Orthorhombic Sr4VTaO8 from first principles

The starting structure is that of Sr4CoNbO8 (Cmmm), with Co replaced by V, and Nb replaced by Ta.

Method
VASP relaxed the atoms and the lattice in PBE+U, with PBE PAW potentials (O, V_pv, Sr_sv, Ta_pv), a 520 eV cutoff, Gaussian smearing of 0.05 eV, U = 3.25 eV on V d and 4×3×3 k-points along the computed cell's own vectors. r2SCAN was run once at that geometry, with no U, from the same starting spins. The spins are collinear and spin–orbit coupling is left out, so no moment has an orbital part. An atom's moment is the part within a sphere round it, so the atoms' moments needn't add up to the cell's. In a test, such moments on V to Ni lay typically 0.2 to 0.4 μB from measured ordered moments. In a test, a search of spin orders like the one below ended with antiparallel spins for three in four known antiferromagnets, and with parallel ones for seven in eight ferromagnets.

Computing times, on virtual CPUs of a shared server
Method | k-points | Work | Runs | Total CPU time
PBE+U (VASP) | 4×3×3 | 1 cell of 28 atoms, relaxed | 8 | 5.1 h
r2SCAN (VASP) | 4×3×3 | 1 cell of 28 atoms, fixed geometry | 1 | 65 min
A total includes any relaxation, mostly from another method's geometry, and further runs for band edges, spin states, other properties or references, whose cells and meshes can differ.

The PBE+U formation energy is against the pure elements, each relaxed by the same method but with no U on V. It includes the fitted corrections of Wang et al. (2021) that the Materials Project uses: −0.687 eV for each O and −1.700 eV for each V. In a test on known compounds, such values lay typically 0.05 eV per atom from measured enthalpies, and over 0.18 in one case of ten. It doesn't show whether the crystal is stable against other compounds.

Results
Property | Method and value
Net spin moment of the 28-atom cell | PBE+U gives 0.00 μB, r2SCAN gives 0.00 μB
Formation energy | PBE+U gives −3.234 eV/atom
Volume | PBE+U gives 14.56 Å³ per atom

In PBE+U the state given has antiparallel spins that cancel, and a gap at the computed k-points. Its spins started with sizes of 3 μB on V. The cell was doubled to hold this order. The crystal was first relaxed from a start with parallel spins, and two other patterns of signs were then tried at that geometry. The lower lay 17 meV per atom of V below the first state, so it was relaxed in its turn and is the one given. The first had parallel spins, with a net moment of 4.00 μB for this cell. An order that wasn't tried may lie lower. The relaxation kept the symmetry of the atoms and their starting spins. Any distortions of under 0.02 Å were then averaged out.

Structure
The crystal is orthorhombic (Cmmm). Its 28-atom cell in POSCAR format:
Sr4VTaO8
1.0
-2.8419 6.3508 0
-5.6838 0 -5.6468
-5.6838 0 5.6468
O V Sr Ta
16 2 8 2
Direct
0.3223 0.9194 0.9194
0.3209 0.4198 0.9198
0.6791 0.5802 0.0802
0.6777 0.5806 0.5806
0 0.2535 0.9999
0 0.7465 0.0001
0 0.5001 0.2465
0 0.4999 0.7535
0.3223 0.4194 0.4194
0.3209 0.9198 0.4198
0.6791 0.0802 0.5802
0.6777 0.0806 0.0806
0 0.7535 0.4999
0 0.2465 0.5001
0 0.0001 0.7465
0 0.9999 0.2535
0 0 0
0 0.5 0.5
0.7046 0.8239 0.8239
0.7115 0.3221 0.8221
0.2885 0.6779 0.1779
0.2954 0.6761 0.6761
0.7046 0.3239 0.3239
0.7115 0.8221 0.3221
0.2885 0.1779 0.6779
0.2954 0.1761 0.1761
0 0.5 0
0 0 0.5

Spin moments in μB, in the same order of atoms:
PBE+U: −0.01 0.00 0.00 0.01 −0.01 −0.01 0.01 0.01 0.01 0.00 0.00 −0.01 0.01 0.01 −0.01 −0.01 1.82 −1.82 0.00 0.00 0.00 0.00 0.00 0.00 0.00 0.00 0.00 0.00
r2SCAN: −0.01 0.00 0.00 0.01 0.00 0.00 0.00 0.00 0.01 0.00 0.00 −0.01 0.00 0.00 0.00 0.00 1.74 −1.74 0.00 0.00 0.00 0.00 0.00 0.00 0.00 0.00 0.00 0.00